Relaxed structures: GdMnSi

One point defect at a time was put into GdMnSi: Si vacancy; Gd vacancy; Kr interstitial. The perfect cell has 24 atoms. Its lattice was held, and the atoms relaxed.

A neutral Si vacancy in GdMnSi (P4/nmm), 24-atom cell, spin-polarized, relaxed in PBEsol:
{"group": "I4mm", "cell": {"a": 7.804, "c": 14.132}, "sites": [["Gd", "2a", 0, 0, 0.1596], ["Gd", "2a", 0, 0, 0.6661], ["Gd", "4b", 0, 0.5, 0.1655], ["Gd", "8c", 0.2462, 0.2462, 0.3378], ["Mn", "8d", 0, 0.2463, 0.4995], ["Mn", "8d", 0, 0.2486, 0.9995], ["Si", "2a", 0, 0, 0.8991], ["Si", "4b", 0, 0.5, 0.4022], ["Si", "8c", 0.2498, 0.2498, 0.5977]]}

A neutral Gd vacancy in GdMnSi (P4/nmm), 24-atom cell, spin-polarized, relaxed in PBEsol:
{"group": "I4mm", "cell": {"a": 7.804, "c": 14.132}, "sites": [["Gd", "2a", 0, 0, 0.6611], ["Gd", "4b", 0, 0.5, 0.163], ["Gd", "8c", 0.2468, 0.2468, 0.3348], ["Mn", "8d", 0, 0.2467, 0.9987], ["Mn", "8d", 0, 0.2538, 0.5015], ["Si", "2a", 0, 0, 0.4123], ["Si", "2a", 0, 0, 0.8982], ["Si", "4b", 0, 0.5, 0.4027], ["Si", "8c", 0.2456, 0.2456, 0.098]]}
